Relaxed structures: Mo2AlC

In Mo2AlC, one Mo atom in 14 (site 2 of 2) was replaced by Mn, Nb or Ta. All runs used one cell of 28 atoms, in which the atoms and the lattice relaxed.

Mo2AlC (R3m), relaxed in PBEsol:
{"group": "R3m", "cell": {"a": 2.994, "c": 20.167}, "sites": [["Al", "3a", 0, 0, 0.5605], ["C", "3a", 0, 0, 0.3929], ["Mo", "3a", 0, 0, 0.0002], ["Mo", "3a", 0, 0, 0.7852]]}

Mo2AlC (R3m), relaxed in r2SCAN+rVV10:
{"group": "R3m", "cell": {"a": 3.0, "c": 20.252}, "sites": [["Al", "3a", 0, 0, 0.4395], ["C", "3a", 0, 0, 0.6072], ["Mo", "3a", 0, 0, 0.0001], ["Mo", "3a", 0, 0, 0.2145]]}

Mo2AlC (R3m), relaxed in HSE06:
{"group": "R3m", "cell": {"a": 2.999, "c": 20.11}, "sites": [["Al", "3a", 0, 0, 0.4393], ["C", "3a", 0, 0, 0.6072], ["Mo", "3a", 0, 0, 0.2154], ["Mo", "3a", 0, 0, 0.9994]]}

Mn substituting for Mo (site 2 of 2) in Mo2AlC (R3m), 1 in 14, spin-polarized, relaxed in r2SCAN:
{"group": "R3", "cell": {"a": 7.932, "c": 20.265}, "sites": [["Al", "3a", 0, 0, 0.7031], ["Al", "9b", 0.0473, 0.8098, 0.3699], ["Al", "9b", 0.1442, 0.4298, 0.703], ["C", "3a", 0, 0, 0.5357], ["C", "9b", 0.0453, 0.8083, 0.2023], ["C", "9b", 0.1455, 0.4321, 0.5367], ["Mn", "3a", 0, 0, 0.9278], ["Mo", "3a", 0, 0, 0.1416], ["Mo", "9b", 0.047, 0.8099, 0.8096], ["Mo", "9b", 0.0487, 0.8116, 0.5949], ["Mo", "9b", 0.1404, 0.4296, 0.9283], ["Mo", "9b", 0.1412, 0.4286, 0.1432]]}

Mn substituting for Mo (site 2 of 2) in Mo2AlC (R3m), 1 in 14, spin-polarized, relaxed in PBEsol:
{"group": "R3", "cell": {"a": 7.89, "c": 20.109}, "sites": [["Al", "3a", 0, 0, 0.7032], ["Al", "9b", 0.0492, 0.8107, 0.3701], ["Al", "9b", 0.148, 0.4351, 0.702], ["C", "3a", 0, 0, 0.5361], ["C", "9b", 0.047, 0.8089, 0.2028], ["C", "9b", 0.1472, 0.4346, 0.5374], ["Mn", "3a", 0, 0, 0.9229], ["Mo", "3a", 0, 0, 0.1425], ["Mo", "9b", 0.0471, 0.8096, 0.8097], ["Mo", "9b", 0.0489, 0.8106, 0.5951], ["Mo", "9b", 0.1409, 0.4276, 0.9285], ["Mo", "9b", 0.1417, 0.4284, 0.1435]]}

Mn substituting for Mo (site 2 of 2) in Mo2AlC (R3m), 1 in 14, spin-polarized, relaxed in r2SCAN+rVV10:
{"group": "R3", "cell": {"a": 7.912, "c": 20.248}, "sites": [["Al", "3a", 0, 0, 0.297], ["Al", "9b", 0.0476, 0.2366, 0.9638], ["Al", "9b", 0.1431, 0.714, 0.2968], ["C", "3a", 0, 0, 0.4643], ["C", "9b", 0.0466, 0.2343, 0.1299], ["C", "9b", 0.1417, 0.7121, 0.4644], ["Mn", "3a", 0, 0, 0.0722], ["Mo", "3a", 0, 0, 0.8585], ["Mo", "9b", 0.0443, 0.2371, 0.7382], ["Mo", "9b", 0.0459, 0.2381, 0.5236], ["Mo", "9b", 0.1432, 0.7137, 0.8572], ["Mo", "9b", 0.1449, 0.7153, 0.0716]]}

Mn substituting for Mo (site 2 of 2) in Mo2AlC (R3m), 1 in 14, spin-polarized, relaxed in HSE06 (doubtful):
{"group": "R3", "cell": {"a": 7.928, "c": 20.156}, "sites": [["Al", "3a", 0, 0, 0.8456], ["Al", "9b", 0.0453, 0.8085, 0.5125], ["Al", "9b", 0.1399, 0.4238, 0.8472], ["C", "3a", 0, 0, 0.6788], ["C", "9b", 0.0428, 0.8076, 0.3448], ["C", "9b", 0.1417, 0.427, 0.6785], ["Mn", "3a", 0, 0, 0.074], ["Mo", "3a", 0, 0, 0.2848], ["Mo", "9b", 0.0473, 0.8108, 0.9534], ["Mo", "9b", 0.0493, 0.8123, 0.7366], ["Mo", "9b", 0.1403, 0.4289, 0.2866], ["Mo", "9b", 0.1406, 0.431, 0.0699]]}

Nb substituting for Mo (site 2 of 2) in Mo2AlC (R3m), 1 in 14, relaxed in r2SCAN:
{"group": "R3", "cell": {"a": 7.979, "c": 20.283}, "sites": [["Al", "3a", 0, 0, 0.8463], ["Al", "9b", 0.0428, 0.8071, 0.5128], ["Al", "9b", 0.1333, 0.4172, 0.8474], ["C", "3a", 0, 0, 0.6787], ["C", "9b", 0.0465, 0.8098, 0.3442], ["C", "9b", 0.142, 0.4281, 0.6784], ["Mo", "3a", 0, 0, 0.283], ["Mo", "9b", 0.0463, 0.8097, 0.7377], ["Mo", "9b", 0.0476, 0.8095, 0.9527], ["Mo", "9b", 0.1427, 0.4295, 0.2863], ["Mo", "9b", 0.1437, 0.4321, 0.0704], ["Nb", "3a", 0, 0, 0.0735]]}

Nb substituting for Mo (site 2 of 2) in Mo2AlC (R3m), 1 in 14, relaxed in PBEsol:
{"group": "R3", "cell": {"a": 7.942, "c": 20.188}, "sites": [["Al", "3a", 0, 0, 0.868], ["Al", "9b", 0.0493, 0.248, 0.5337], ["Al", "9b", 0.1407, 0.7101, 0.8682], ["C", "3a", 0, 0, 0.0356], ["C", "9b", 0.0474, 0.2387, 0.7025], ["C", "9b", 0.1431, 0.7132, 0.0365], ["Mo", "3a", 0, 0, 0.4306], ["Mo", "9b", 0.0452, 0.2351, 0.3106], ["Mo", "9b", 0.0467, 0.2374, 0.0946], ["Mo", "9b", 0.1429, 0.7143, 0.428], ["Mo", "9b", 0.143, 0.7131, 0.6435], ["Nb", "3a", 0, 0, 0.6411]]}

Nb substituting for Mo (site 2 of 2) in Mo2AlC (R3m), 1 in 14, relaxed in r2SCAN+rVV10:
{"group": "R3", "cell": {"a": 7.961, "c": 20.262}, "sites": [["Al", "3a", 0, 0, 0.2966], ["Al", "9b", 0.0494, 0.2496, 0.9622], ["Al", "9b", 0.1403, 0.7094, 0.2967], ["C", "3a", 0, 0, 0.4642], ["C", "9b", 0.0473, 0.2385, 0.131], ["C", "9b", 0.1433, 0.7131, 0.4654], ["Mo", "3a", 0, 0, 0.8601], ["Mo", "9b", 0.0449, 0.2346, 0.739], ["Mo", "9b", 0.0464, 0.2372, 0.5233], ["Mo", "9b", 0.143, 0.7143, 0.8569], ["Mo", "9b", 0.143, 0.7129, 0.0717], ["Nb", "3a", 0, 0, 0.0691]]}

Nb substituting for Mo (site 2 of 2) in Mo2AlC (R3m), 1 in 14, relaxed in HSE06:
{"group": "R3", "cell": {"a": 7.962, "c": 20.107}, "sites": [["Al", "3a", 0, 0, 0.1321], ["Al", "9b", 0.0429, 0.8073, 0.7987], ["Al", "9b", 0.1336, 0.4178, 0.1334], ["C", "3a", 0, 0, 0.9645], ["C", "9b", 0.0465, 0.8098, 0.6299], ["C", "9b", 0.1422, 0.4283, 0.964], ["Mo", "3a", 0, 0, 0.5694], ["Mo", "9b", 0.0466, 0.8098, 0.0227], ["Mo", "9b", 0.0478, 0.8094, 0.239], ["Mo", "9b", 0.1427, 0.4295, 0.5726], ["Mo", "9b", 0.1435, 0.432, 0.3553], ["Nb", "3a", 0, 0, 0.3587]]}

Ta substituting for Mo (site 2 of 2) in Mo2AlC (R3m), 1 in 14, relaxed in r2SCAN:
{"group": "R3", "cell": {"a": 7.969, "c": 20.313}, "sites": [["Al", "3a", 0, 0, 0.7034], ["Al", "9b", 0.0437, 0.8085, 0.37], ["Al", "9b", 0.1345, 0.4193, 0.7046], ["C", "3a", 0, 0, 0.536], ["C", "9b", 0.0468, 0.8101, 0.2015], ["C", "9b", 0.1428, 0.429, 0.5353], ["Mo", "3a", 0, 0, 0.1406], ["Mo", "9b", 0.0465, 0.8094, 0.595], ["Mo", "9b", 0.048, 0.809, 0.8094], ["Mo", "9b", 0.1422, 0.4294, 0.1436], ["Mo", "9b", 0.1438, 0.4315, 0.9278], ["Ta", "3a", 0, 0, 0.9297]]}

Ta substituting for Mo (site 2 of 2) in Mo2AlC (R3m), 1 in 14, relaxed in PBEsol:
{"group": "R3", "cell": {"a": 7.934, "c": 20.216}, "sites": [["Al", "3a", 0, 0, 0.2967], ["Al", "9b", 0.0487, 0.2466, 0.9622], ["Al", "9b", 0.1417, 0.7108, 0.2967], ["C", "3a", 0, 0, 0.4641], ["C", "9b", 0.0474, 0.2381, 0.1314], ["C", "9b", 0.1434, 0.7135, 0.4649], ["Mo", "3a", 0, 0, 0.8588], ["Mo", "9b", 0.0457, 0.2355, 0.739], ["Mo", "9b", 0.0464, 0.2374, 0.523], ["Mo", "9b", 0.1424, 0.7147, 0.857], ["Mo", "9b", 0.1428, 0.7132, 0.0719], ["Ta", "3a", 0, 0, 0.0704]]}

Ta substituting for Mo (site 2 of 2) in Mo2AlC (R3m), 1 in 14, relaxed in r2SCAN+rVV10:
{"group": "R3", "cell": {"a": 7.952, "c": 20.285}, "sites": [["Al", "3a", 0, 0, 0.1319], ["Al", "9b", 0.0436, 0.8084, 0.7986], ["Al", "9b", 0.1344, 0.4193, 0.133], ["C", "3a", 0, 0, 0.9646], ["C", "9b", 0.0468, 0.8102, 0.6301], ["C", "9b", 0.1429, 0.429, 0.9639], ["Mo", "3a", 0, 0, 0.569], ["Mo", "9b", 0.0464, 0.8094, 0.0237], ["Mo", "9b", 0.0481, 0.8091, 0.2379], ["Mo", "9b", 0.1422, 0.4294, 0.5721], ["Mo", "9b", 0.1437, 0.4315, 0.3565], ["Ta", "3a", 0, 0, 0.3584]]}

Ta substituting for Mo (site 2 of 2) in Mo2AlC (R3m), 1 in 14, relaxed in HSE06:
{"group": "R3", "cell": {"a": 7.958, "c": 20.127}, "sites": [["Al", "3a", 0, 0, 0.8464], ["Al", "9b", 0.0434, 0.8083, 0.513], ["Al", "9b", 0.1341, 0.419, 0.8477], ["C", "3a", 0, 0, 0.6789], ["C", "9b", 0.0467, 0.8101, 0.3444], ["C", "9b", 0.1427, 0.4287, 0.678], ["Mo", "3a", 0, 0, 0.2841], ["Mo", "9b", 0.0466, 0.8096, 0.737], ["Mo", "9b", 0.0482, 0.8088, 0.9529], ["Mo", "9b", 0.1424, 0.4294, 0.2871], ["Mo", "9b", 0.1437, 0.4316, 0.0698], ["Ta", "3a", 0, 0, 0.0724]]}
